Relaxed structures: AuCu

In AuCu, every Au atom was replaced by Cd or Hg. Each began in the structure of AuCu, and the atoms and the lattice relaxed within its symmetry.

AuCu (P-6m2), relaxed in r2SCAN (VASP):
{"group": "P-6m2", "cell": {"a": 2.837, "c": 4.275}, "sites": [["Au", "1d", "1/3", "2/3", 0.5], ["Cu", "1a", 0, 0, 0]]}

AuCu (P-6m2), relaxed in PBEsol (Quantum ESPRESSO):
{"group": "P-6m2", "cell": {"a": 2.804, "c": 4.253}, "sites": [["Au", "1d", "1/3", "2/3", 0.5], ["Cu", "1a", 0, 0, 0]]}

AuCu (P-6m2), relaxed in LDA (GPAW):
{"group": "P-6m2", "cell": {"a": 2.803, "c": 4.21}, "sites": [["Au", "1d", "1/3", "2/3", 0.5], ["Cu", "1a", 0, 0, 0]]}

AuCu (P-6m2), relaxed in LAK (VASP):
{"group": "P-6m2", "cell": {"a": 2.914, "c": 4.358}, "sites": [["Au", "1d", "1/3", "2/3", 0.5], ["Cu", "1a", 0, 0, 0]]}

AuCu (P-6m2), relaxed in mBEEF (VASP):
{"group": "P-6m2", "cell": {"a": 2.811, "c": 4.234}, "sites": [["Au", "1d", "1/3", "2/3", 0.5], ["Cu", "1a", 0, 0, 0]]}

CdCu (P-6m2), unstable to distortion according to a learned potential, relaxed in r2SCAN (VASP) (doubtful):
{"group": "P-6m2", "cell": {"a": 2.918, "c": 4.379}, "sites": [["Cd", "1d", "1/3", "2/3", 0.5], ["Cu", "1a", 0, 0, 0]]}

CdCu (P-6m2), unstable to distortion according to a learned potential, relaxed in PBEsol (Quantum ESPRESSO):
{"group": "P-6m2", "cell": {"a": 2.885, "c": 4.344}, "sites": [["Cd", "1d", "1/3", "2/3", 0.5], ["Cu", "1a", 0, 0, 0]]}

CdCu (P-6m2), unstable to distortion according to a learned potential, relaxed in LDA (GPAW):
{"group": "P-6m2", "cell": {"a": 2.843, "c": 4.278}, "sites": [["Cd", "1d", "1/3", "2/3", 0.5], ["Cu", "1a", 0, 0, 0]]}

CdCu (P-6m2), unstable to distortion according to a learned potential, relaxed in mBEEF (VASP):
{"group": "P-6m2", "cell": {"a": 2.934, "c": 4.364}, "sites": [["Cd", "1d", "1/3", "2/3", 0.5], ["Cu", "1a", 0, 0, 0]]}

HgCu (P-6m2), unstable to distortion according to a learned potential, relaxed in PBEsol (Quantum ESPRESSO):
{"group": "P-6m2", "cell": {"a": 3.032, "c": 4.126}, "sites": [["Cu", "1a", 0, 0, 0], ["Hg", "1d", "1/3", "2/3", 0.5]]}

HgCu (P-6m2), unstable to distortion according to a learned potential, relaxed in LDA (GPAW):
{"group": "P-6m2", "cell": {"a": 3.01, "c": 4.07}, "sites": [["Cu", "1a", 0, 0, 0], ["Hg", "1d", "1/3", "2/3", 0.5]]}

HgCu (P-6m2), unstable to distortion according to a learned potential, relaxed in LAK (VASP):
{"group": "P-6m2", "cell": {"a": 3.258, "c": 4.182}, "sites": [["Cu", "1a", 0, 0, 0], ["Hg", "1d", "1/3", "2/3", 0.5]]}

CdCu (P-6m2), held on the lattice of AuCu, relaxed in r2SCAN (VASP):
{"group": "P-6m2", "cell": {"a": 2.837, "c": 4.275}, "sites": [["Cd", "1d", "1/3", "2/3", 0.5], ["Cu", "1a", 0, 0, 0]]}

CdCu (P-6m2), held on the lattice of AuCu, relaxed in PBEsol (Quantum ESPRESSO):
{"group": "P-6m2", "cell": {"a": 2.804, "c": 4.253}, "sites": [["Cd", "1d", "1/3", "2/3", 0.5], ["Cu", "1a", 0, 0, 0]]}

CdCu (P-6m2), held on the lattice of AuCu, relaxed in LDA (GPAW):
{"group": "P-6m2", "cell": {"a": 2.803, "c": 4.211}, "sites": [["Cd", "1d", "1/3", "2/3", 0.5], ["Cu", "1a", 0, 0, 0]]}

CdCu (P-6m2), held on the lattice of AuCu, relaxed in mBEEF (VASP):
{"group": "P-6m2", "cell": {"a": 2.812, "c": 4.232}, "sites": [["Cd", "1d", "1/3", "2/3", 0.5], ["Cu", "1a", 0, 0, 0]]}
